Relaxed structures: GeSi2N4

In GeSi2N4, one N atom in 16 (site 3 of 8) was replaced by C, O or S. All runs used one cell of 28 atoms, in which the atoms and the lattice relaxed.

C substituting for N (site 3 of 8) in GeSi2N4 (Pm), 1 in 16, spin-polarized, relaxed in PBEsol (VASP):
28
Lattice="0 -5.964 0 7.8068 0 0.0396 -3.8693 2.982 6.7187" pbc="T T T"
N 5.383 -2.982 0.295
N 5.371 0 0.305
Si 5.337 -4.472 1.215
Si 5.337 -1.492 1.215
Si 2.265 -4.472 1.577
Si 2.265 -1.492 1.577
N 1.393 -2.982 2.018
N 1.405 0 2.019
N -1.05 -4.477 2.229
N 3.899 -4.446 2.184
N -1.05 -1.487 2.229
N 3.899 -1.518 2.184
Si -0.23 -2.982 2.73
Si -0.219 0 2.73
Ge 4.181 -1.513 3.993
Ge 4.181 1.513 3.993
N -0.072 -2.982 4.468
N -0.023 0 4.465
N 5.016 -2.982 4.617
C 5.057 0 4.585
N 2.483 -1.504 4.653
N 2.483 1.504 4.653
Ge 1.609 -2.982 5.187
Ge 1.658 0 5.177
Si -1.398 -2.982 5.588
Si -1.307 0 5.622
N -1.374 -1.5 6.554
N -1.374 1.5 6.554

O substituting for N (site 3 of 8) in GeSi2N4 (Pm), 1 in 16, relaxed in PBEsol (VASP):
28
Lattice="0 -5.9185 0 7.7502 0 0.0847 -3.8012 2.9593 6.751" pbc="T T T"
N 5.384 -2.959 0.276
N 5.396 0 0.296
Si 5.332 -4.436 1.21
Si 5.332 -1.483 1.21
Si 2.261 -4.44 1.607
Si 2.261 -1.478 1.607
N 1.388 -2.959 2.028
N 1.398 0 2.058
N -1.049 -4.44 2.245
N 3.9 -4.396 2.184
N -1.049 -1.478 2.245
N 3.9 -1.523 2.184
Si -0.222 -2.959 2.756
Si -0.226 0 2.751
Ge 4.208 -1.445 4.006
Ge 4.208 1.445 4.006
N -0.039 -2.959 4.491
N -0.084 0 4.497
N 2.487 -1.477 4.625
N 2.487 1.477 4.625
N 5.004 -2.959 4.674
O -2.811 0 5.063
Ge 1.654 -2.959 5.2
Ge 1.638 0 5.179
Si -1.349 -2.959 5.619
Si -1.279 0 5.741
N -1.296 -1.509 6.616
N -1.296 1.509 6.616
